Relaxed structures: WO3

Biaxial strain was applied to WO3 in the (001) plane. Positive strain is tensile. The atoms and the rest of the lattice relaxed, so that the only stress is the imposed one.

WO3 (P-421m), -2% biaxial strain in the (001) plane, relaxed in PBE (VASP):
{"group": "P-42_1m", "cell": {"a": 7.493, "c": 4.045}, "sites": [["O", "4e", 0.2497, 0.7497, 0.5099], ["O", "8f", 0.0003, 0.25, 0.0002], ["W", "4e", 0.2495, 0.7495, 0.0749]]}

WO3 (P-421m), -1% biaxial strain in the (001) plane, relaxed in PBE (VASP):
{"group": "P-42_1m", "cell": {"a": 7.57, "c": 3.978}, "sites": [["O", "4e", 0.2434, 0.7434, 0.5096], ["O", "8f", 0.0056, 0.2504, 0.0039], ["W", "4e", 0.2356, 0.7356, 0.0644]]}

WO3 (P-421m), +1% biaxial strain in the (001) plane, relaxed in PBE (VASP):
{"group": "P-42_1m", "cell": {"a": 7.723, "c": 3.869}, "sites": [["O", "4e", 0.2476, 0.2524, 0.4932], ["O", "8f", 0.0033, 0.7488, 0.9962], ["W", "4e", 0.2305, 0.2695, 0.9585]]}

WO3 (P-421m), +2% biaxial strain in the (001) plane, relaxed in PBE (VASP):
{"group": "P-42_1m", "cell": {"a": 7.799, "c": 3.8}, "sites": [["O", "4e", 0.2474, 0.2526, 0.4969], ["O", "8f", 0.0008, 0.2514, 0.0018], ["W", "4e", 0.2291, 0.7291, 0.0165]]}

WO3 (P-421m), +2% biaxial strain in the (001) plane, other dimensions held, relaxed in PBE (VASP):
{"group": "P-42_1m", "cell": {"a": 7.799, "c": 3.927}, "sites": [["O", "4e", 0.2473, 0.7473, 0.5022], ["O", "8f", 0.0015, 0.2513, 0.0043], ["W", "4e", 0.23, 0.73, 0.045]]}
